Relaxed structures: Ge8SSe7

A uniaxial stress strained Ge8SSe7 along [010]. Positive strain is tensile. Indices refer to the conventional cell of the ordered crystal (Cm). The atoms and the rest of the lattice relaxed, so that the only stress is the imposed one.

Ge8SSe7 (Cm), relaxed in rev-vdW-DF2 (VASP):
{"group": "Cm", "cell": {"a": 8.803, "b": 7.725, "c": 10.964, "beta": 90.15}, "sites": [["Ge", "2a", 0.1756, 0, 0.8684], ["Ge", "2a", 0.1811, 0.5, 0.8772], ["Ge", "2a", 0.3198, 0.5, 0.3781], ["Ge", "2a", 0.3204, 0, 0.379], ["Ge", "4b", 0.0687, 0.2503, 0.1236], ["Ge", "4b", 0.437, 0.2582, 0.6218], ["S", "2a", 0.1197, 0, 0.6499], ["Se", "2a", 0.1288, 0.5, 0.6458], ["Se", "2a", 0.3726, 0, 0.1474], ["Se", "2a", 0.3728, 0.5, 0.146], ["Se", "4b", 0.1239, 0.2497, 0.356], ["Se", "4b", 0.375, 0.248, 0.8527]]}

Ge8SSe7 (Cm), -0.75% uniaxial strain along [010], relaxed in rev-vdW-DF2 (VASP):
{"group": "Cm", "cell": {"a": 8.867, "b": 7.667, "c": 10.956, "beta": 90.13}, "sites": [["Ge", "2a", 0.1763, 0, 0.869], ["Ge", "2a", 0.1818, 0.5, 0.8778], ["Ge", "2a", 0.3191, 0.5, 0.3786], ["Ge", "2a", 0.3196, 0, 0.3795], ["Ge", "4b", 0.068, 0.2503, 0.123], ["Ge", "4b", 0.4377, 0.2579, 0.6213], ["S", "2a", 0.1194, 0, 0.6502], ["Se", "2a", 0.1287, 0.5, 0.6462], ["Se", "2a", 0.3729, 0, 0.1477], ["Se", "2a", 0.373, 0.5, 0.1462], ["Se", "4b", 0.1242, 0.2496, 0.3557], ["Se", "4b", 0.3747, 0.248, 0.8524]]}

Ge8SSe7 (Cm), -1.5% uniaxial strain along [010], relaxed in rev-vdW-DF2 (VASP):
{"group": "Cm", "cell": {"a": 8.934, "b": 7.609, "c": 10.952, "beta": 90.14}, "sites": [["Ge", "2a", 0.1772, 0, 0.8695], ["Ge", "2a", 0.1828, 0.5, 0.8783], ["Ge", "2a", 0.3183, 0.5, 0.379], ["Ge", "2a", 0.3189, 0, 0.3799], ["Ge", "4b", 0.0671, 0.2502, 0.1226], ["Ge", "4b", 0.4385, 0.2577, 0.6209], ["S", "2a", 0.1192, 0, 0.6505], ["Se", "2a", 0.1287, 0.5, 0.6465], ["Se", "2a", 0.373, 0.5, 0.1465], ["Se", "2a", 0.3731, 0, 0.148], ["Se", "4b", 0.1243, 0.2496, 0.3554], ["Se", "4b", 0.3746, 0.2479, 0.8521]]}

Ge8SSe7 (Cm), -2.25% uniaxial strain along [010], relaxed in rev-vdW-DF2 (VASP):
{"group": "Cm", "cell": {"a": 9.004, "b": 7.551, "c": 10.951, "beta": 90.15}, "sites": [["Ge", "2a", 0.1781, 0, 0.8698], ["Ge", "2a", 0.1841, 0.5, 0.8788], ["Ge", "2a", 0.3172, 0.5, 0.3793], ["Ge", "2a", 0.3179, 0, 0.3802], ["Ge", "4b", 0.066, 0.2502, 0.1223], ["Ge", "4b", 0.4395, 0.2574, 0.6205], ["S", "2a", 0.1191, 0, 0.6507], ["Se", "2a", 0.1289, 0.5, 0.6469], ["Se", "2a", 0.3728, 0.5, 0.1467], ["Se", "2a", 0.3731, 0, 0.1483], ["Se", "4b", 0.1242, 0.2495, 0.3551], ["Se", "4b", 0.3747, 0.2477, 0.8518]]}

Ge8SSe7 (Cm), -2.25% uniaxial strain along [010], other dimensions held, relaxed in rev-vdW-DF2 (VASP):
{"group": "Cm", "cell": {"a": 8.803, "b": 7.551, "c": 10.964, "beta": 90.15}, "sites": [["Ge", "2a", 0.1754, 0, 0.8695], ["Ge", "2a", 0.1819, 0.5, 0.8789], ["Ge", "2a", 0.3195, 0.5, 0.3789], ["Ge", "2a", 0.3203, 0, 0.38], ["Ge", "4b", 0.0683, 0.2503, 0.1224], ["Ge", "4b", 0.4373, 0.2572, 0.6208], ["S", "2a", 0.121, 0, 0.65], ["Se", "2a", 0.1311, 0.5, 0.6466], ["Se", "2a", 0.3708, 0.5, 0.146], ["Se", "2a", 0.3709, 0, 0.1476], ["Se", "4b", 0.1222, 0.2496, 0.3557], ["Se", "4b", 0.3767, 0.2475, 0.8525]]}
